Computed properties of SrPdAgAs2 (P4/nmm)

The starting structure is a calculated one from the Open Quantum Materials Database.

Our DFT code relaxed the cell in r2SCAN, with our DFT code's soft PAW datasets, plane waves to 500 eV, Gaussian smearing of 0.1 eV. A copy was also relaxed with PBEsol (our DFT code) and the machine-learned potential PET-OMat-S.

Computing times, on virtual CPUs of a shared AMD EPYC server
Method | k-points | One run
r2SCAN (our DFT code) | 8×8×3 | 79 s on 1 CPU
r2SCAN (GPAW) | 8×8×3 | not given
PBEsol (our DFT code) | 8×8×3 | 54 s on 1 CPU
r2SCAN-L (VASP) | 8×8×3 | not given
MS-B86bl (VASP) | 8×8×3 | not given
r2SCAN+D3(BJ)-ATM (our DFT code) | 8×8×3 | 60 s on 1 CPU
HSE06 (our DFT code) | 8×8×3 | 71 s on 8 CPUs
PET-OMat-S | n/a | under 1 s on 1 CPU
One run is the wall time to compute the 10-atom cell from scratch, at fixed geometry with those k-points, plus any analysis of its bands, orbitals and charges, which differs between methods.

The density of states is a broadened average over interpolated bands, and can be 20% or more from the value at the Fermi level itself.

{"space_group": "P4/nmm (No. 129, origin choice 1)", "abc_angstrom": [4.481, 4.481, 10.482], "angles": [90, 90, 90], "sites": [["As", "2b", 0, 0, 0.5], ["As", "2c", 0, 0.5, 0.1489], ["Sr", "2c", 0.5, 0, 0.2587], ["Pd", "2c", 0, 0.5, 0.3875], ["Ag", "2a", 0, 0, 0]]}

Formation energy (eV/atom): r2SCAN gives −0.727, PBEsol gives −0.682, PET-OMat-S gives −0.653
Volume per atom (Å³): r2SCAN gives 21.05, PBEsol gives 20.38, PET-OMat-S gives 21.50
Bulk modulus (GPa): PBEsol gives 87, PET-OMat-S gives 73
Density of states at E_F (states/eV per atom): r2SCAN gives 0.27, PBEsol gives 0.27
Shear modulus (GPa): PBEsol gives 30, PET-OMat-S gives 26
Debye temperature from elasticity (K): PBEsol gives 247, PET-OMat-S gives 230
Highest phonon at Γ (cm⁻¹): PBEsol gives 219, PET-OMat-S gives 203

It has no band gap in r2SCAN, and the states at the Fermi level are mainly As p and Pd d. It has none in HSE06 either.

At 0 K, PBEsol finds no imaginary vibration at the zone centre.